Relaxed structures: W3MoTe8

In W3MoTe8, a fraction x of the W atoms was replaced by Re. Every composition used one cell of 12 atoms with 3 of these sites, and the atoms and the lattice relaxed.

W3MoTe8 (Pm), relaxed in PBE+D3(BJ) (VASP):
{"group": "Pm", "cell": {"a": 6.273, "b": 3.485, "c": 13.544, "beta": 91.45}, "sites": [["Mo", "1a", 0.051, 0, 0.9837], ["Te", "1a", 0.2026, 0, 0.5995], ["Te", "1a", 0.3162, 0, 0.1459], ["Te", "1a", 0.6511, 0, 0.886], ["Te", "1a", 0.8392, 0, 0.338], ["Te", "1b", 0.1474, 0.5, 0.8382], ["Te", "1b", 0.3368, 0.5, 0.3866], ["Te", "1b", 0.6977, 0.5, 0.6475], ["Te", "1b", 0.8092, 0.5, 0.0981], ["W", "1a", 0.5923, 0, 0.5007], ["W", "1b", 0.4097, 0.5, 0.0001], ["W", "1b", 0.947, 0.5, 0.4851]]}

ReW2MoTe8 (Pm), unstable to distortion according to a learned potential, relaxed in PBE+D3(BJ) (VASP):
{"group": "Pm", "cell": {"a": 6.278, "b": 3.45, "c": 13.666, "beta": 94.27}, "sites": [["Mo", "1a", 0.078, 0, 0.015], ["Re", "1b", 0.93, 0.5, 0.5133], ["Te", "1a", 0.1516, 0, 0.401], ["Te", "1a", 0.3125, 0, 0.8553], ["Te", "1a", 0.7033, 0, 0.115], ["Te", "1a", 0.8411, 0, 0.6579], ["Te", "1b", 0.2017, 0.5, 0.1605], ["Te", "1b", 0.329, 0.5, 0.6138], ["Te", "1b", 0.6488, 0.5, 0.3562], ["Te", "1b", 0.8092, 0.5, 0.9005], ["W", "1a", 0.5597, 0, 0.5007], ["W", "1b", 0.4351, 0.5, 0.0012]]}
